Computed properties of Cs3KRb2S6 (Imm2)

Cs3KRb2S6 was derived from CsRbS2 (Imm2) by replacing 33.3% of the Rb by K in an ordered pattern.

Structure relaxed by r2SCAN in the program VASP. Also run on that structure: the hybrid HSE06 (Quantum ESPRESSO). Relaxed separately: PBEsol (GPAW).

Computing times, on virtual CPUs of a shared Intel Xeon server
Method | k-points | One run
r2SCAN (VASP) | 4×4×4 | not given
r2SCAN (GPAW) | 4×4×4 | 19 min on 8 CPUs
PBEsol (GPAW) | 4×4×4 | 4.9 min on 2 CPUs
rSCAN (Quantum ESPRESSO) | 4×4×4 | not given
TASK (GPAW) | 4×4×4 | 9.2 min on 6 CPUs
HSE06 (Quantum ESPRESSO) | 2×2×2 | not given
DD-r2SCANH (VASP) | 2×2×2 | not given
One run is the wall time to compute the 12-atom cell from scratch, at fixed geometry with those k-points, plus any analysis of its bands, orbitals and charges, which differs between methods. One run of DD-r2SCANH (VASP) leaves out the run for its permittivity.

The HSE06 k-mesh misses a band edge, which was reached by a step of 0.18 eV along the r2SCAN bands. The formation energy's elemental references include the S8 molecule.

The crystal is orthorhombic, Imm2 (No. 44), with a = 7.236 Å, b = 15.131 Å, c = 8.753 Å. Its sites are S 4c (0.354, 0, 0.273), 8e (0.354, 0.3367, 0.265); K 2a (0, 0, 0.558); Rb 4d (0, 0.3335, 0.545); Cs 2a (0, 0, 0.014), 4d (0, 0.3312, 0.007).

Property | r2SCAN | HSE06 | PBEsol
Band gap (eV) | 2.10 | 2.80 | 1.72
Formation energy (eV/atom) | −1.106 | n/a | −0.964
Volume per atom (Å³) | 39.93 | n/a | 38.16
Bulk modulus (GPa) | 14 | n/a | 15
Harmonic-mean electron mass (m_e) | 0.704 | n/a | 0.703
Harmonic-mean hole mass (m_e) | n/a | n/a | 2.58

In r2SCAN the gap is indirect; the valence edge is mainly S p; the conduction edge is mainly S p and S s. TASK in the program GPAW disagrees on the harmonic-mean electron mass, giving 1.432 m_e. The hybrid DD-r2SCANH in the program VASP disagrees on the band gap, giving 4.22 eV.

At 0 K, PBEsol finds no imaginary vibration at the zone centre.